Relaxed structures: Ti3Si

In Ti3Si, a fraction x of the Ti atoms was replaced by Cr. Every composition used one cell of 8 atoms with 6 of these sites, and the atoms and the lattice relaxed.

Ti3Si (Pm-3n), relaxed in r2SCAN (VASP):
{"group": "Pm-3n", "cell": {"a": 4.989}, "sites": [["Si", "2a", 0, 0, 0], ["Ti", "6c", 0, 0.5, 0.25]]}

Ti5CrSi2 (P-4m2), relaxed in PBEsol (VASP):
{"group": "P-4m2", "cell": {"a": 4.848, "c": 4.867}, "sites": [["Cr", "1a", 0, 0, 0], ["Si", "2g", 0, 0.5, 0.2473], ["Ti", "1d", 0, 0, 0.5], ["Ti", "4k", 0.2465, 0.5, 0.7561]]}

Ti3Cr3Si2 (R32), relaxed in PBEsol (VASP):
{"group": "R32", "cell": {"a": 6.66, "c": 8.073}, "sites": [["Cr", "9e", 0, 0.2512, 0.5], ["Si", "6c", 0, 0, 0.2566], ["Ti", "9d", 0, 0.7443, 0]]}

TiCr5Si2 (P-4m2), relaxed in PBEsol (VASP):
{"group": "P-4m2", "cell": {"a": 4.542, "c": 4.512}, "sites": [["Cr", "1c", 0.5, 0.5, 0.5], ["Cr", "4j", 0, 0.2464, 0.7502], ["Si", "2g", 0, 0.5, 0.2565], ["Ti", "1b", 0.5, 0.5, 0]]}
